Relaxed structures: Ir3Fe3Pd

Hydrostatic pressure was applied to Ir3Fe3Pd. The atoms and the lattice relaxed at each pressure.

Ir3Fe3Pd (Cmcm), at 3 GPa, spin-polarized, relaxed in r2SCAN:
{"group": "Cmcm", "cell": {"a": 3.847, "b": 25.258, "c": 3.868}, "sites": [["Fe", "4c", 0, 0.106, 0.75], ["Fe", "4c", 0, 0.318, 0.25], ["Fe", "4c", 0, 0.3951, 0.75], ["Ir", "4c", 0, 0.0386, 0.25], ["Ir", "4c", 0, 0.25, 0.75], ["Ir", "4c", 0, 0.4611, 0.25], ["Pd", "4c", 0, 0.1738, 0.25]]}

Ir3Fe3Pd (Cmcm), at 3 GPa, spin-polarized, relaxed in PBEsol:
{"group": "Cmcm", "cell": {"a": 3.759, "b": 25.156, "c": 3.792}, "sites": [["Fe", "4c", 0, 0.1067, 0.75], ["Fe", "4c", 0, 0.3206, 0.25], ["Fe", "4c", 0, 0.3941, 0.75], ["Ir", "4c", 0, 0.0397, 0.25], ["Ir", "4c", 0, 0.2498, 0.75], ["Ir", "4c", 0, 0.4607, 0.25], ["Pd", "4c", 0, 0.1744, 0.25]]}

Ir3Fe3Pd (Cmcm), at 6 GPa, spin-polarized, relaxed in r2SCAN:
{"group": "Cmcm", "cell": {"a": 3.831, "b": 25.112, "c": 3.855}, "sites": [["Fe", "4c", 0, 0.1064, 0.75], ["Fe", "4c", 0, 0.3185, 0.25], ["Fe", "4c", 0, 0.3948, 0.75], ["Ir", "4c", 0, 0.0387, 0.25], ["Ir", "4c", 0, 0.25, 0.75], ["Ir", "4c", 0, 0.461, 0.25], ["Pd", "4c", 0, 0.1739, 0.25]]}

Ir3Fe3Pd (Cmcm), at 6 GPa, spin-polarized, relaxed in PBEsol:
{"group": "Cmcm", "cell": {"a": 3.744, "b": 25.053, "c": 3.777}, "sites": [["Fe", "4c", 0, 0.1069, 0.75], ["Fe", "4c", 0, 0.321, 0.25], ["Fe", "4c", 0, 0.3938, 0.75], ["Ir", "4c", 0, 0.0398, 0.25], ["Ir", "4c", 0, 0.2497, 0.75], ["Ir", "4c", 0, 0.4606, 0.25], ["Pd", "4c", 0, 0.1744, 0.25]]}

Ir3Fe3Pd (Cmcm), at 9 GPa, spin-polarized, relaxed in r2SCAN:
{"group": "Cmcm", "cell": {"a": 3.816, "b": 24.976, "c": 3.843}, "sites": [["Fe", "4c", 0, 0.1068, 0.75], ["Fe", "4c", 0, 0.319, 0.25], ["Fe", "4c", 0, 0.3945, 0.75], ["Ir", "4c", 0, 0.0388, 0.25], ["Ir", "4c", 0, 0.25, 0.75], ["Ir", "4c", 0, 0.4609, 0.25], ["Pd", "4c", 0, 0.1739, 0.25]]}

Ir3Fe3Pd (Cmcm), at 9 GPa, spin-polarized, relaxed in PBEsol:
{"group": "Cmcm", "cell": {"a": 3.731, "b": 24.958, "c": 3.764}, "sites": [["Fe", "4c", 0, 0.1064, 0.75], ["Fe", "4c", 0, 0.1787, 0.25], ["Fe", "4c", 0, 0.3929, 0.75], ["Ir", "4c", 0, 0.0395, 0.25], ["Ir", "4c", 0, 0.2503, 0.75], ["Ir", "4c", 0, 0.4601, 0.25], ["Pd", "4c", 0, 0.3256, 0.25]]}
